Relaxed structures: GaS

Biaxial strain was applied to a sheet of GaS in its plane. Positive strain is tensile. Only the atoms relaxed in the strained cells.

A sheet of GaS, relaxed in PBE (GPAW):
4
Lattice="3.6528 0 0 -1.8264 3.1634 0 0 0 17.6406" pbc="T T F"
S 1.826 1.054 6.493
Ga 0 0 7.584
Ga 0 0 10.057
S 0 2.109 11.147

A sheet of GaS, +1.2% biaxial strain in its plane, relaxed in PBE (GPAW):
4
Lattice="3.6967 0 0 -1.8483 3.2014 0 0 0 17.6406" pbc="T T F"
S 1.848 1.067 6.516
Ga 0 0 7.584
Ga 0 0 10.057
S 0 2.134 11.125

A sheet of GaS, +2.4% biaxial strain in its plane, relaxed in PBE (GPAW):
4
Lattice="3.7405 0 0 -1.8703 3.2394 0 0 0 17.6406" pbc="T T F"
S 1.87 1.08 6.538
Ga 0 0 7.584
Ga 0 0 10.057
S 0 2.16 11.102

A sheet of GaS, +3.6% biaxial strain in its plane, relaxed in PBE (GPAW):
4
Lattice="3.7844 0 0 -1.8922 3.2774 0 0 0 17.6406" pbc="T T F"
S 1.892 1.092 6.561
Ga 0 0 7.584
Ga 0 0 10.057
S 0 2.185 11.079
